Relaxed structures: Ti2InN

In Ti2InN, one Ti atom in 16 was replaced by Zr, Sn or Hf. All runs used one cell of 32 atoms, in which the atoms and the lattice relaxed.

Ti2InN (P63/mmc), relaxed in HSE06:
{"group": "P6_3/mmc", "cell": {"a": 3.043, "c": 14.057}, "sites": [["In", "2c", "1/3", "2/3", 0.25], ["N", "2a", 0, 0, 0], ["Ti", "4f", "1/3", "2/3", 0.5797]]}

Zr substituting for Ti in Ti2InN (P63/mmc), 1 in 16, relaxed in r2SCAN:
{"group": "P3m1", "cell": {"a": 6.171, "c": 14.089}, "sites": [["In", "1a", 0, 0, 0.249], ["In", "1c", "2/3", "1/3", 0.7497], ["In", "3d", 0.0004, 0.5002, 0.2486], ["In", "3d", 0.1696, 0.3393, 0.7548], ["N", "1b", "1/3", "2/3", 0.0009], ["N", "1b", "1/3", "2/3", 0.4985], ["N", "3d", 0.3329, 0.1665, 0.0012], ["N", "3d", 0.3406, 0.1703, 0.4955], ["Ti", "1a", 0, 0, 0.9223], ["Ti", "1c", "2/3", "1/3", 0.0796], ["Ti", "1c", "2/3", "1/3", 0.4174], ["Ti", "3d", 0.0005, 0.5002, 0.5784], ["Ti", "3d", 0.1666, 0.3332, 0.0794], ["Ti", "3d", 0.1676, 0.3351, 0.4181], ["Ti", "3d", 0.5003, 0.0007, 0.923], ["Zr", "1a", 0, 0, 0.5857]]}

Zr substituting for Ti in Ti2InN (P63/mmc), 1 in 16, relaxed in PBEsol:
{"group": "P3m1", "cell": {"a": 6.134, "c": 13.965}, "sites": [["In", "1a", 0, 0, 0.249], ["In", "1c", "2/3", "1/3", 0.7498], ["In", "3d", 0.0004, 0.5002, 0.2486], ["In", "3d", 0.1696, 0.3392, 0.7547], ["N", "1b", "1/3", "2/3", 0.0009], ["N", "1b", "1/3", "2/3", 0.4987], ["N", "3d", 0.333, 0.1665, 0.0011], ["N", "3d", 0.3405, 0.1703, 0.4957], ["Ti", "1a", 0, 0, 0.9227], ["Ti", "1c", "2/3", "1/3", 0.0791], ["Ti", "1c", "2/3", "1/3", 0.4175], ["Ti", "3d", 0.0001, 0.5001, 0.578], ["Ti", "3d", 0.1666, 0.3332, 0.079], ["Ti", "3d", 0.1675, 0.3351, 0.4184], ["Ti", "3d", 0.5003, 0.0006, 0.9234], ["Zr", "1a", 0, 0, 0.5854]]}

Zr substituting for Ti in Ti2InN (P63/mmc), 1 in 16, relaxed in HSE06:
{"group": "P3m1", "cell": {"a": 6.141, "c": 14.044}, "sites": [["In", "1a", 0, 0, 0.2488], ["In", "1c", "2/3", "1/3", 0.75], ["In", "3d", 0.0005, 0.5002, 0.2484], ["In", "3d", 0.1694, 0.3388, 0.7551], ["N", "1b", "1/3", "2/3", 0.0009], ["N", "1b", "1/3", "2/3", 0.4986], ["N", "3d", 0.333, 0.1665, 0.0012], ["N", "3d", 0.3408, 0.1704, 0.4953], ["Ti", "1a", 0, 0, 0.9233], ["Ti", "1c", "2/3", "1/3", 0.0788], ["Ti", "1c", "2/3", "1/3", 0.4172], ["Ti", "3d", 0.0002, 0.5001, 0.5784], ["Ti", "3d", 0.1666, 0.3332, 0.0785], ["Ti", "3d", 0.1676, 0.3352, 0.4181], ["Ti", "3d", 0.5003, 0.0007, 0.924], ["Zr", "1a", 0, 0, 0.5855]]}

Sn substituting for Ti in Ti2InN (P63/mmc), 1 in 16, relaxed in r2SCAN:
{"group": "P3m1", "cell": {"a": 6.154, "c": 14.361}, "sites": [["In", "1a", 0, 0, 0.2482], ["In", "1c", "2/3", "1/3", 0.7473], ["In", "3d", 0.0017, 0.5009, 0.2469], ["In", "3d", 0.174, 0.348, 0.7645], ["N", "1b", "1/3", "2/3", 0.0034], ["N", "1b", "1/3", "2/3", 0.4959], ["N", "3d", 0.3317, 0.1658, 0.0039], ["N", "3d", 0.3474, 0.1737, 0.4841], ["Sn", "1a", 0, 0, 0.6103], ["Ti", "1a", 0, 0, 0.9235], ["Ti", "1c", "2/3", "1/3", 0.0813], ["Ti", "1c", "2/3", "1/3", 0.4104], ["Ti", "3d", 0.1665, 0.3331, 0.0807], ["Ti", "3d", 0.1668, 0.3336, 0.4161], ["Ti", "3d", 0.5015, 0.0029, 0.9266], ["Ti", "3d", 0.5023, 0.0047, 0.5705]]}

Sn substituting for Ti in Ti2InN (P63/mmc), 1 in 16, relaxed in PBEsol:
{"group": "P3m1", "cell": {"a": 6.119, "c": 14.206}, "sites": [["In", "1a", 0, 0, 0.2482], ["In", "1c", "2/3", "1/3", 0.7475], ["In", "3d", 0.0013, 0.5007, 0.247], ["In", "3d", 0.1737, 0.3474, 0.7637], ["N", "1b", "1/3", "2/3", 0.0033], ["N", "1b", "1/3", "2/3", 0.4961], ["N", "3d", 0.3318, 0.1659, 0.0035], ["N", "3d", 0.3451, 0.1725, 0.486], ["Sn", "1a", 0, 0, 0.6073], ["Ti", "1a", 0, 0, 0.9235], ["Ti", "1c", "2/3", "1/3", 0.0807], ["Ti", "1c", "2/3", "1/3", 0.4115], ["Ti", "3d", 0.1665, 0.333, 0.0802], ["Ti", "3d", 0.1672, 0.3344, 0.4162], ["Ti", "3d", 0.5012, 0.0025, 0.9267], ["Ti", "3d", 0.5018, 0.0036, 0.5707]]}

Sn substituting for Ti in Ti2InN (P63/mmc), 1 in 16, relaxed in HSE06:
{"group": "P3m1", "cell": {"a": 6.109, "c": 14.432}, "sites": [["In", "1a", 0, 0, 0.2485], ["In", "1c", "2/3", "1/3", 0.7458], ["In", "3d", 0.0019, 0.5009, 0.2468], ["In", "3d", 0.1735, 0.3469, 0.7664], ["N", "1b", "1/3", "2/3", 0.0036], ["N", "1b", "1/3", "2/3", 0.4946], ["N", "3d", 0.3319, 0.166, 0.0051], ["N", "3d", 0.3505, 0.1753, 0.4816], ["Sn", "1a", 0, 0, 0.6126], ["Ti", "1a", 0, 0, 0.9257], ["Ti", "1c", "2/3", "1/3", 0.0821], ["Ti", "1c", "2/3", "1/3", 0.4086], ["Ti", "3d", 0.1666, 0.3331, 0.4162], ["Ti", "3d", 0.1668, 0.3336, 0.0815], ["Ti", "3d", 0.5019, 0.0039, 0.9271], ["Ti", "3d", 0.5027, 0.0053, 0.5681]]}

Hf substituting for Ti in Ti2InN (P63/mmc), 1 in 16, relaxed in r2SCAN:
{"group": "P3m1", "cell": {"a": 6.164, "c": 14.076}, "sites": [["Hf", "1a", 0, 0, 0.5846], ["In", "1a", 0, 0, 0.2491], ["In", "1c", "2/3", "1/3", 0.7498], ["In", "3d", 0, 0.5, 0.2488], ["In", "3d", 0.1691, 0.3382, 0.7539], ["N", "1b", "1/3", "2/3", 0.0006], ["N", "1b", "1/3", "2/3", 0.4988], ["N", "3d", 0.333, 0.1665, 0.0008], ["N", "3d", 0.3371, 0.1686, 0.4969], ["Ti", "1a", 0, 0, 0.9217], ["Ti", "1c", "2/3", "1/3", 0.0794], ["Ti", "1c", "2/3", "1/3", 0.4185], ["Ti", "3d", 0.0009, 0.5005, 0.579], ["Ti", "3d", 0.1666, 0.3332, 0.0793], ["Ti", "3d", 0.1679, 0.3357, 0.4181], ["Ti", "3d", 0.5003, 0.0005, 0.9224]]}

Hf substituting for Ti in Ti2InN (P63/mmc), 1 in 16, relaxed in PBEsol:
{"group": "P3m1", "cell": {"a": 6.128, "c": 13.954}, "sites": [["Hf", "1a", 0, 0, 0.5845], ["In", "1a", 0, 0, 0.2491], ["In", "1c", "2/3", "1/3", 0.7499], ["In", "3d", 0.0001, 0.5, 0.2488], ["In", "3d", 0.1691, 0.3383, 0.7539], ["N", "1b", "1/3", "2/3", 0.0007], ["N", "1b", "1/3", "2/3", 0.4989], ["N", "3d", 0.333, 0.1665, 0.0008], ["N", "3d", 0.3375, 0.1688, 0.4969], ["Ti", "1a", 0, 0, 0.9221], ["Ti", "1c", "2/3", "1/3", 0.0791], ["Ti", "1c", "2/3", "1/3", 0.4185], ["Ti", "3d", 0.0005, 0.5003, 0.5785], ["Ti", "3d", 0.1666, 0.3332, 0.079], ["Ti", "3d", 0.1678, 0.3356, 0.4185], ["Ti", "3d", 0.5002, 0.0005, 0.9227]]}
